LaAl7N8 (P4/mmm)

LaAl7N8 was derived from YSc7N8 (P4/mmm; itself made from ScN by substitution) by replacing Sc by Al, then replacing Y by In, then replacing In by La.

Method
Structure relaxed by PBEsol in the program VASP. Relaxed separately: the machine-learned potential PET-OMat-S.

Computing times, on virtual CPUs of a shared server
Method | k-points | One run
PBEsol (VASP) | 12×12×2 | 5.2 min on 2 CPUs
MS2 (VASP) | 12×12×2 | 10 min on 6 CPUs
PET-OMat-S | n/a | under 1 s on 1 CPU
One run is the wall time to compute the 16-atom cell from scratch, at fixed geometry with those k-points, plus any analysis of its bands, orbitals and charges, which differs between methods.

A machine-learned potential finds that this structure, once disturbed, distorts and gains at least 141 meV per atom. The density of states is a broadened average over interpolated bands, and can be 20% or more from the value at the Fermi level itself.

Properties
Property | Method and value
Formation energy (eV/atom) | PBEsol gives −1.040, PET-OMat-S gives −0.941
Volume per atom (Å³) | PBEsol gives 9.94, PET-OMat-S gives 10.17
Bulk modulus (GPa) | PET-OMat-S gives 154
Density of states within 0.4 eV of E_F (states/eV per atom) | PBEsol gives 0.08

It has no band gap in PBEsol.

Stability
At 0 K, PET-OMat-S finds it unstable, with imaginary vibration at the zone centre (down to 529i cm⁻¹).

Structure
The crystal is tetragonal (P4/mmm). Its primitive cell in POSCAR format:
LaAl7N8
1.0
-3.0724 0 0
0 -3.0724 0
0 0 16.8545
N Al La
8 7 1
Direct
0 0 0.1147
0.5 0.5 0.2292
0 0 0.3451
0.5 0.5 0.5
0 0 0.6549
0.5 0.5 0.7708
0 0 0.8853
0.5 0.5 0
0 0 0
0.5 0.5 0.1146
0 0 0.2294
0.5 0.5 0.3435
0.5 0.5 0.6565
0 0 0.7706
0.5 0.5 0.8854
0 0 0.5